Relaxed structures: La2BiO2

In La2BiO2, a fraction x of the Bi atoms was replaced by Sb. Every composition used one cell of 10 atoms with 2 of these sites, and the atoms and the lattice relaxed.

La2BiO2 (I4/mmm), relaxed in MS-PBEl (VASP):
{"group": "I4/mmm", "cell": {"a": 4.076, "c": 14.279}, "sites": [["Bi", "2a", 0, 0, 0], ["La", "4e", 0, 0, 0.3349], ["O", "4d", 0, 0.5, 0.25]]}

La2BiO2 (started in I4/mmm), relaxed in vdW-DF-C09 (SIESTA):
{"group": "Fmmm", "cell": {"a": 5.723, "b": 5.725, "c": 14.017}, "sites": [["Bi", "4a", 0, 0, 0], ["La", "8i", 0, 0, 0.3371], ["O", "8f", 0.25, 0.25, 0.25]]}

La4BiSbO4 (Cmmm), relaxed in PBEsol (our DFT code):
{"group": "Cmmm", "cell": {"a": 5.684, "b": 13.939, "c": 5.684}, "sites": [["Bi", "2c", 0, 0.5, 0.5], ["La", "4i", 0, 0.3371, 0], ["La", "4j", 0, 0.1628, 0.5], ["O", "8m", 0.25, 0.25, 0.2501], ["Sb", "2a", 0, 0, 0]]}

La4BiSbO4 (Cmmm), relaxed in MS-PBEl (VASP):
{"group": "Cmmm", "cell": {"a": 5.748, "b": 14.181, "c": 5.748}, "sites": [["Bi", "2c", 0, 0.5, 0.5], ["La", "4i", 0, 0.3359, 0], ["La", "4j", 0, 0.1641, 0.5], ["O", "8m", 0.25, 0.25, 0.25], ["Sb", "2a", 0, 0, 0]]}

La4BiSbO4 (Cmmm), relaxed in r2SCAN+D3(BJ) (our DFT code):
{"group": "Cmmm", "cell": {"a": 5.723, "b": 14.029, "c": 5.723}, "sites": [["Bi", "2c", 0, 0.5, 0.5], ["La", "4i", 0, 0.3371, 0], ["La", "4j", 0, 0.1628, 0.5], ["O", "8m", 0.25, 0.25, 0.2501], ["Sb", "2a", 0, 0, 0]]}

La4BiSbO4 (Cmmm), relaxed in HSE06 (our DFT code):
{"group": "Cmmm", "cell": {"a": 5.73, "b": 14.143, "c": 5.73}, "sites": [["Bi", "2c", 0, 0.5, 0.5], ["La", "4i", 0, 0.3358, 0], ["La", "4j", 0, 0.1641, 0.5], ["O", "8m", 0.25, 0.25, 0.2501], ["Sb", "2a", 0, 0, 0]]}

La4BiSbO4 (Cmmm), relaxed in HISS (our DFT code):
{"group": "Cmmm", "cell": {"a": 5.728, "b": 14.145, "c": 5.728}, "sites": [["Bi", "2c", 0, 0.5, 0.5], ["La", "4i", 0, 0.3358, 0], ["La", "4j", 0, 0.1641, 0.5], ["O", "8m", 0.25, 0.25, 0.2501], ["Sb", "2a", 0, 0, 0]]}

La4BiSbO4 (Cmmm), relaxed in vdW-DF-C09 (SIESTA):
{"group": "Cmmm", "cell": {"a": 5.706, "b": 13.931, "c": 5.706}, "sites": [["Bi", "2c", 0, 0.5, 0.5], ["La", "4i", 0, 0.338, 0], ["La", "4j", 0, 0.1619, 0.5], ["O", "8m", 0.25, 0.25, 0.2501], ["Sb", "2a", 0, 0, 0]]}
